Relaxed structures: Si3N4

In Si3N4, one Si atom in 12 (site 2 of 2) was replaced by B, Ge or Sb. All runs used one cell of 28 atoms, in which the atoms and the lattice relaxed.

Ge substituting for Si (site 2 of 2) in Si3N4 (P31c), 1 in 12, relaxed in PBEsol (GPAW):
28
Lattice="0.0034 0.0004 5.6749 7.8486 -0.0043 0.0047 -3.928 6.7795 -0.0019" pbc="T T T"
N -0.007 4.506 0.819
Si 1.361 3.466 1.115
Si -1.604 3.886 1.129
Si 0.215 6.2 1.12
N 2.645 4.647 1.328
N -1.437 6.743 1.334
N -1.24 2.206 1.408
N 1.203 2.629 2.656
N -2.255 4.47 2.657
N 1.045 6.47 2.651
N 7.834 0.014 2.784
Si -0.3 1.74 2.785
Si 2.59 5.643 2.772
Si -2.297 6.212 2.765
N 3.934 2.256 3.64
Si 4.14 0.551 3.93
Si 5.284 3.318 3.945
Si 2.345 2.905 3.95
N 2.482 0.037 4.15
N -1.239 2.211 4.142
N 2.718 4.61 4.167
N 4.901 0.257 5.476
N 1.707 2.33 5.497
N 5.1 4.109 5.508
Si 1.684 0.577 5.607
Ge 6.521 1.121 5.628
Si 3.62 5.028 5.615
N -3.854 6.721 5.617
